Relaxed structures: ZnIn2S4

In ZnIn2S4, every Zn atom was replaced by Ca or Cd. Each began in the structure of ZnIn2S4, and the atoms and the lattice relaxed within its symmetry.

ZnIn2S4 (R3m), relaxed in r2SCAN+D3(BJ) (VASP):
{"group": "R3m", "cell": {"a": 3.873, "c": 36.642}, "sites": [["In", "3a", 0, 0, 0.2342], ["In", "3a", 0, 0, 0.4591], ["S", "3a", 0, 0, 0.0971], ["S", "3a", 0, 0, 0.3522], ["S", "3a", 0, 0, 0.5257], ["S", "3a", 0, 0, 0.9348], ["Zn", "3a", 0, 0, 0.0049]]}

ZnIn2S4 (R3m), relaxed in rev-vdW-DF2 (VASP):
{"group": "R3m", "cell": {"a": 3.898, "c": 36.902}, "sites": [["In", "3a", 0, 0, 0.234], ["In", "3a", 0, 0, 0.459], ["S", "3a", 0, 0, 0.0963], ["S", "3a", 0, 0, 0.3529], ["S", "3a", 0, 0, 0.5258], ["S", "3a", 0, 0, 0.935], ["Zn", "3a", 0, 0, 0.0049]]}

ZnIn2S4 (R3m), relaxed in LDA (SIESTA):
{"group": "R3m", "cell": {"a": 3.859, "c": 35.943}, "sites": [["In", "3a", 0, 0, 0.2342], ["In", "3a", 0, 0, 0.4577], ["S", "3a", 0, 0, 0.0942], ["S", "3a", 0, 0, 0.3547], ["S", "3a", 0, 0, 0.526], ["S", "3a", 0, 0, 0.9361], ["Zn", "3a", 0, 0, 0.0052]]}

CaIn2S4 (R3m), relaxed in rev-vdW-DF2 (VASP):
{"group": "R3m", "cell": {"a": 4.256, "c": 34.514}, "sites": [["Ca", "3a", 0, 0, 0.0104], ["In", "3a", 0, 0, 0.227], ["In", "3a", 0, 0, 0.4481], ["S", "3a", 0, 0, 0.1018], ["S", "3a", 0, 0, 0.3686], ["S", "3a", 0, 0, 0.5228], ["S", "3a", 0, 0, 0.9292]]}

CaIn2S4 (R3m), relaxed in LDA (SIESTA):
{"group": "R3m", "cell": {"a": 4.193, "c": 34.248}, "sites": [["Ca", "3a", 0, 0, 0.0102], ["In", "3a", 0, 0, 0.2272], ["In", "3a", 0, 0, 0.4491], ["S", "3a", 0, 0, 0.1001], ["S", "3a", 0, 0, 0.3688], ["S", "3a", 0, 0, 0.5233], ["S", "3a", 0, 0, 0.9293]]}

CdIn2S4 (R3m), relaxed in r2SCAN+D3(BJ) (VASP):
{"group": "R3m", "cell": {"a": 4.004, "c": 36.578}, "sites": [["Cd", "3a", 0, 0, 0.9956], ["In", "3a", 0, 0, 0.5431], ["In", "3a", 0, 0, 0.7691], ["S", "3a", 0, 0, 0.069], ["S", "3a", 0, 0, 0.4754], ["S", "3a", 0, 0, 0.6392], ["S", "3a", 0, 0, 0.9006]]}

CdIn2S4 (R3m), relaxed in rev-vdW-DF2 (VASP):
{"group": "R3m", "cell": {"a": 4.02, "c": 37.02}, "sites": [["Cd", "3a", 0, 0, 0.996], ["In", "3a", 0, 0, 0.5425], ["In", "3a", 0, 0, 0.7691], ["S", "3a", 0, 0, 0.0688], ["S", "3a", 0, 0, 0.4751], ["S", "3a", 0, 0, 0.6391], ["S", "3a", 0, 0, 0.9014]]}

CdIn2S4 (R3m), relaxed in LDA (SIESTA):
{"group": "R3m", "cell": {"a": 3.974, "c": 36.192}, "sites": [["Cd", "3a", 0, 0, 0.0043], ["In", "3a", 0, 0, 0.2312], ["In", "3a", 0, 0, 0.4566], ["S", "3a", 0, 0, 0.097], ["S", "3a", 0, 0, 0.3617], ["S", "3a", 0, 0, 0.5252], ["S", "3a", 0, 0, 0.9321]]}

CdIn2S4 (R3m), held on the lattice of ZnIn2S4, relaxed in r2SCAN+D3(BJ) (VASP):
{"group": "R3m", "cell": {"a": 3.874, "c": 36.643}, "sites": [["Cd", "3a", 0, 0, 0.0031], ["In", "3a", 0, 0, 0.2309], ["In", "3a", 0, 0, 0.4574], ["S", "3a", 0, 0, 0.0975], ["S", "3a", 0, 0, 0.3625], ["S", "3a", 0, 0, 0.5244], ["S", "3a", 0, 0, 0.9321]]}

CdIn2S4 (R3m), held on the lattice of ZnIn2S4, relaxed in rev-vdW-DF2 (VASP):
{"group": "R3m", "cell": {"a": 3.898, "c": 36.902}, "sites": [["Cd", "3a", 0, 0, 0.003], ["In", "3a", 0, 0, 0.231], ["In", "3a", 0, 0, 0.4576], ["S", "3a", 0, 0, 0.0967], ["S", "3a", 0, 0, 0.3628], ["S", "3a", 0, 0, 0.5247], ["S", "3a", 0, 0, 0.9323]]}

CdIn2S4 (R3m), held on the lattice of ZnIn2S4, relaxed in LDA (SIESTA):
{"group": "R3m", "cell": {"a": 3.859, "c": 35.946}, "sites": [["Cd", "3a", 0, 0, 0.0036], ["In", "3a", 0, 0, 0.2312], ["In", "3a", 0, 0, 0.4567], ["S", "3a", 0, 0, 0.0952], ["S", "3a", 0, 0, 0.3635], ["S", "3a", 0, 0, 0.5249], ["S", "3a", 0, 0, 0.9331]]}
